Computed properties of Ta6PtAl (Pm-3)

Ta6PtAl was built from Mo6PtAl (Pm-3; itself made from Mo3Al by substitution) by replacing Mo by Ta.

We optimised the atoms and lattice with plane-wave PBE in VASP, keeping the symmetry. For comparison we relaxed it with the machine-learned potential PET-OMat-S.

Computing times, on virtual CPUs of a shared server
Method | k-points | One run
PBE (VASP) | 7×7×7 | 2 min on 1 CPU
PET-OMat-S | n/a | under 1 s on 1 CPU
One run is the wall time to compute the 8-atom cell from scratch, at fixed geometry with those k-points, plus any analysis of its bands, orbitals and charges, which differs between methods.

The density of states is a broadened average over interpolated bands, and can be 20% or more from the value at the Fermi level itself. In a related crystal, the density of states at E_F still moved on a denser k-mesh.

The crystal is cubic, Pm-3 (No. 200), with a = 5.196 Å. Its sites are Al 1b (1/2, 1/2, 1/2); Ta 6g (0, 0.249, 1/2); Pt 1a (0, 0, 0).

Property | PBE | PET-OMat-S
Formation energy (eV/atom) | −0.280 | −0.311
Volume per atom (Å³) | 17.54 | 17.49
Bulk modulus (GPa) | n/a | 184
Density of states at E_F (states/eV per atom) | 1.23 | n/a

It has no band gap in PBE, and the states at the Fermi level are mainly Ta d.

At 0 K, PET-OMat-S finds no imaginary vibration in a supercell of 64 atoms.